Relaxed structures: IrCu2Al

In IrCu2Al at 2.5 GPa, every Al atom was replaced by In or Sn. Each began in the structure of IrCu2Al, and the atoms and the lattice relaxed at 2.5 GPa within its symmetry.

IrCu2Al (R3m), at 2.5 GPa, relaxed in LDA (SIESTA):
{"group": "R3m", "cell": {"a": 4.064, "c": 20.473}, "sites": [["Al", "3a", 0, 0, 0.5042], ["Al", "3a", 0, 0, 0.995], ["Cu", "3a", 0, 0, 0.1195], ["Cu", "3a", 0, 0, 0.6342], ["Cu", "3a", 0, 0, 0.7549], ["Cu", "3a", 0, 0, 0.8702], ["Ir", "3a", 0, 0, 0.2453], ["Ir", "3a", 0, 0, 0.3767]]}

IrCu2In (R3m), at 2.5 GPa, relaxed in r2SCAN (VASP):
{"group": "R3m", "cell": {"a": 4.277, "c": 21.455}, "sites": [["Cu", "3a", 0, 0, 0.1198], ["Cu", "3a", 0, 0, 0.6317], ["Cu", "3a", 0, 0, 0.7522], ["Cu", "3a", 0, 0, 0.8713], ["In", "3a", 0, 0, 0.5048], ["In", "3a", 0, 0, 0.9944], ["Ir", "3a", 0, 0, 0.247], ["Ir", "3a", 0, 0, 0.3788]]}

IrCu2In (R3m), at 2.5 GPa, relaxed in PBEsol (VASP):
{"group": "R3m", "cell": {"a": 4.258, "c": 21.33}, "sites": [["Cu", "3a", 0, 0, 0.1288], ["Cu", "3a", 0, 0, 0.2477], ["Cu", "3a", 0, 0, 0.3681], ["Cu", "3a", 0, 0, 0.8805], ["In", "3a", 0, 0, 0.0058], ["In", "3a", 0, 0, 0.495], ["Ir", "3a", 0, 0, 0.6212], ["Ir", "3a", 0, 0, 0.7529]]}

IrCu2In (R3m), at 2.5 GPa, relaxed in LDA (SIESTA):
{"group": "R3m", "cell": {"a": 4.231, "c": 21.161}, "sites": [["Cu", "3a", 0, 0, 0.1296], ["Cu", "3a", 0, 0, 0.2477], ["Cu", "3a", 0, 0, 0.3677], ["Cu", "3a", 0, 0, 0.8805], ["In", "3a", 0, 0, 0.0063], ["In", "3a", 0, 0, 0.4946], ["Ir", "3a", 0, 0, 0.6209], ["Ir", "3a", 0, 0, 0.7527]]}

IrCu2Sn (R3m), at 2.5 GPa, relaxed in r2SCAN (VASP):
{"group": "R3m", "cell": {"a": 4.288, "c": 21.447}, "sites": [["Cu", "3a", 0, 0, 0.1269], ["Cu", "3a", 0, 0, 0.2472], ["Cu", "3a", 0, 0, 0.3683], ["Cu", "3a", 0, 0, 0.8818], ["Ir", "3a", 0, 0, 0.6205], ["Ir", "3a", 0, 0, 0.7564], ["Sn", "3a", 0, 0, 0.0039], ["Sn", "3a", 0, 0, 0.495]]}

IrCu2Sn (R3m), at 2.5 GPa, relaxed in PBEsol (VASP):
{"group": "R3m", "cell": {"a": 4.27, "c": 21.329}, "sites": [["Cu", "3a", 0, 0, 0.1274], ["Cu", "3a", 0, 0, 0.2472], ["Cu", "3a", 0, 0, 0.3679], ["Cu", "3a", 0, 0, 0.8819], ["Ir", "3a", 0, 0, 0.6205], ["Ir", "3a", 0, 0, 0.756], ["Sn", "3a", 0, 0, 0.0043], ["Sn", "3a", 0, 0, 0.4948]]}

IrCu2Sn (R3m), at 2.5 GPa, relaxed in LDA (SIESTA):
{"group": "R3m", "cell": {"a": 4.243, "c": 21.222}, "sites": [["Cu", "3a", 0, 0, 0.128], ["Cu", "3a", 0, 0, 0.2472], ["Cu", "3a", 0, 0, 0.3677], ["Cu", "3a", 0, 0, 0.882], ["Ir", "3a", 0, 0, 0.6201], ["Ir", "3a", 0, 0, 0.7555], ["Sn", "3a", 0, 0, 0.005], ["Sn", "3a", 0, 0, 0.4945]]}
